Tetragonal AgBiF4 from first principles

The starting structure is a calculated one from the Open Quantum Materials Database.

How was it computed?
The geometry is from HSE06 (our DFT code, 420 eV cutoff) under symmetry constraints. Values from r2SCAN (our DFT code) and r2SCAN+SOC (our DFT code) follow a separate relaxation.

Computing times, on virtual CPUs of a shared AMD EPYC server
Method | k-points | One run
HSE06 (our DFT code) | 6×6×6 | 76 s on 6 CPUs
r2SCAN (our DFT code) | 6×6×6 | 50 s on 1 CPU
r2SCAN+SOC (our DFT code) | 6×6×6 | 60 s on 2 CPUs
MGGAC (VASP) | 6×6×6 | not given
CAM-B3LYP (our DFT code) | 3×3×3 | 64 s on 1 CPU
One run is the wall time to compute the 12-atom cell from scratch, at fixed geometry with those k-points, plus any analysis of its bands, orbitals and charges, which differs between methods. Semilocal runs correct the energies, forces and stresses of CAM-B3LYP (our DFT code) for a coarse k-mesh, and a single run's time leaves them out.

Where are the atoms?
The crystal is tetragonal (I41/amd). Its primitive cell in extended XYZ format, in Å:
12
Lattice="-2.8836 -2.8836 5.5878 2.8836 2.8836 5.5878 -2.8836 2.8836 -5.5878" pbc="T T T"
F 1.442 1.601 6.985
F -1.442 1.283 1.397
F -1.601 -1.442 4.191
F -1.283 1.442 -1.397
F -4.325 1.283 1.397
F -1.442 1.601 6.985
F -1.283 4.325 -1.397
F -1.601 1.442 4.191
Ag 0 2.884 2.794
Ag 0 0 5.588
Bi 0 0 0
Bi -2.884 0 2.794

What is known of its stability?
At 0 K, HSE06 finds it unstable, with imaginary vibration at the zone centre (down to 50i cm⁻¹), though PBEsol in our DFT code finds no imaginary vibration at the zone centre.

What does the calculation predict?
Band gap (eV): HSE06 gives 4.92, r2SCAN gives 3.38, r2SCAN+SOC gives 2.77
Formation energy (eV/atom): HSE06 gives −2.003, r2SCAN gives −2.119, r2SCAN+SOC gives −2.015
Volume per atom (Å³): HSE06 gives 15.49, r2SCAN gives 15.14, r2SCAN+SOC gives 15.14
Harmonic-mean electron mass (m_e): r2SCAN gives 1.129, r2SCAN+SOC gives 1.507

In HSE06 the gap is indirect. CAM-B3LYP typically makes a semiconductor's gap 2.5 eV too wide. The hybrid CAM-B3LYP in our DFT code disagrees on the band gap, giving 8.02 eV.